Relaxed structures: InSn2Se4

One point defect at a time was put into InSn2Se4: In vacancy; Sn-on-In antisite. The perfect cell has 28 atoms. Its lattice was held, and the atoms relaxed.

InSn2Se4 (I-42d), relaxed in PBEsol (VASP):
{"group": "I-42d", "cell": {"a": 9.858, "c": 7.985}, "sites": [["In", "4a", 0, 0, 0], ["Se", "16e", 0.0362, 0.7474, 0.3693], ["Sn", "8d", 0.2313, 0.75, 0.625]]}

A neutral In vacancy in InSn2Se4 (I-42d), 28-atom cell, relaxed in PBEsol (VASP):
{"group": "P-4", "cell": {"a": 9.858, "c": 7.985}, "sites": [["In", "1a", 0, 0, 0], ["In", "2g", 0, 0.5, 0.2738], ["Se", "4h", 0.0357, 0.7541, 0.8836], ["Se", "4h", 0.051, 0.7498, 0.3697], ["Se", "4h", 0.2093, 0.4483, 0.6008], ["Se", "4h", 0.2437, 0.4681, 0.126], ["Sn", "4h", 0.2429, 0.2736, 0.8588], ["Sn", "4h", 0.2438, 0.7224, 0.6308]]}

A neutral In vacancy in InSn2Se4 (I-42d), 28-atom cell, relaxed in r2SCAN (VASP):
{"group": "P-4", "cell": {"a": 9.948, "c": 8.128}, "sites": [["In", "1a", 0, 0, 0], ["In", "2g", 0, 0.5, 0.2336], ["Se", "4h", 0.0159, 0.7575, 0.8791], ["Se", "4h", 0.0601, 0.7336, 0.3657], ["Se", "4h", 0.2291, 0.4412, 0.5916], ["Se", "4h", 0.2438, 0.4758, 0.1006], ["Sn", "4h", 0.2359, 0.7113, 0.6388], ["Sn", "4h", 0.2481, 0.2806, 0.8429]]}

A neutral Sn-on-In antisite in InSn2Se4 (I-42d), 28-atom cell, relaxed in PBEsol (VASP):
28
Lattice="0 0 -7.9851 0 9.8578 0 9.8578 0 0" pbc="T T T"
Se 2.356 0.368 -6.969
Se 7.47 9.501 -6.969
Sn 7.164 2.401 -6.883
Sn 2.663 7.468 -6.883
Se 2.863 4.633 -6.792
Se 6.963 5.236 -6.792
Sn 9.842 4.934 -6.617
Se 9.465 2.706 -5.031
Se 0.362 7.163 -5.031
Sn 2.366 2.305 -4.898
Sn 7.46 7.564 -4.898
Se 5.297 2.277 -4.843
Se 4.53 7.592 -4.843
In 4.913 4.934 -4.515
Sn 7.567 2.549 -2.952
Se 2.658 4.551 -3.028
Se 7.169 5.318 -3.028
Sn 2.26 7.319 -2.952
Se 2.367 0.411 -2.842
Se 7.46 9.458 -2.842
In 4.913 0.006 -2.158
Se 5.352 2.353 -1.016
Se 4.475 7.516 -1.016
Se 9.479 2.564 -0.856
Sn 2.588 2.726 -0.903
Sn 7.239 7.143 -0.903
Se 0.347 7.305 -0.856
In 9.842 0.006 -0.071
